Computed properties of Fe5Pt3 (P4/mmm)

This crystal was modelled from Fe5Co3 (P4/mmm) by replacing Co by Pt.

Method
We optimised the atoms and lattice with plane-wave PBEsol in VASP, keeping the symmetry. For comparison we relaxed it with the machine-learned potential MACE-MPA-0.

Computing times, on virtual CPUs of a shared Intel Xeon server
Method | k-points | One run
PBEsol (VASP) | 7×7×13 | not given
r2SCAN-L (VASP) | 7×7×13 | not given
revTPSS (VASP) | 7×7×13 | not given
MACE-MPA-0 | n/a | under 1 s on 1 CPU
PBEsol+DMFT (w2dynamics) | 12×8×8 | 11 min on 8 CPUs
One run is the wall time to compute the 8-atom cell from scratch, at fixed geometry with those k-points, plus any analysis of its bands, orbitals and charges, which differs between methods. DMFT's k-points and times are for primitive cells, which can have fewer atoms, and one run covers its bands and all the iterations of its loop.

The cell's proportions changed by 39% as it relaxed. The anisotropy is the energy with the spins across an axis, as a mean over such directions, less that with them along it. Here that axis is the crystal's main axis of symmetry. It is the spin-orbit part alone, with no dipolar or shape energy, for a perfectly ordered crystal at 0 K, from the magnetic force theorem on a finer k-mesh than the one listed (in the first method, 12×12×18). In tests on 17 metals, PBEsol gave the measured sign for 16, but came within a factor of two for only 10. Bulk Fe5Pt3 was computed with parallel spins. At its relaxed geometry under PBEsol, the lower of two antiparallel starts ends within 15 meV per magnetic atom, so the true order is left open.

Structure
data_Fe5Pt3
_symmetry_space_group_name_H-M 'P4/mmm'
_symmetry_Int_Tables_number 123
_cell_length_a 5.307
_cell_length_b 5.307
_cell_length_c 3.67
_cell_angle_alpha 90
_cell_angle_beta 90
_cell_angle_gamma 90
loop_
_atom_site_label
_atom_site_fract_x
_atom_site_fract_y
_atom_site_fract_z
Fe1 0 0 0
Fe2 0.2432 0.2432 0.5
Pt1 0.5 0.5 0
Pt2 0 0.5 0

Properties
Property | Method and value
Formation energy (eV/atom) | PBEsol gives −0.109, MACE-MPA-0 gives −0.161
Spin moment per atom (μB) | PBEsol gives 1.82
Volume per atom (Å³) | PBEsol gives 12.92, MACE-MPA-0 gives 13.58
Magnetocrystalline anisotropy (positive for an easy axis), in meV/atom | PBEsol gives 0.859

It has no band gap in PBEsol, and the states at the Fermi level are mainly Fe d. With levels on about a quarter more k-points along each axis than its usual fine mesh, PBEsol gives a magnetocrystalline anisotropy (positive for an easy axis) of 0.952 meV/atom. LDA in the program GPAW has no result, as it didn't converge within the allowed steps. Dynamical mean-field theory (PBEsol+DMFT in w2dynamics; U = 6.6 eV and J = 0.82 eV on Fe d) describes the paramagnet at 600 K. Such results depend on U and J. The paramagnet is a bad metal, in which d electrons of Fe scatter too strongly to form quasiparticles, so it has no mass enhancement. It has unscreened d moments of up to 2.3 μB.

Stability
At 0 K, MACE-MPA-0 finds no imaginary vibration in a supercell of 64 atoms.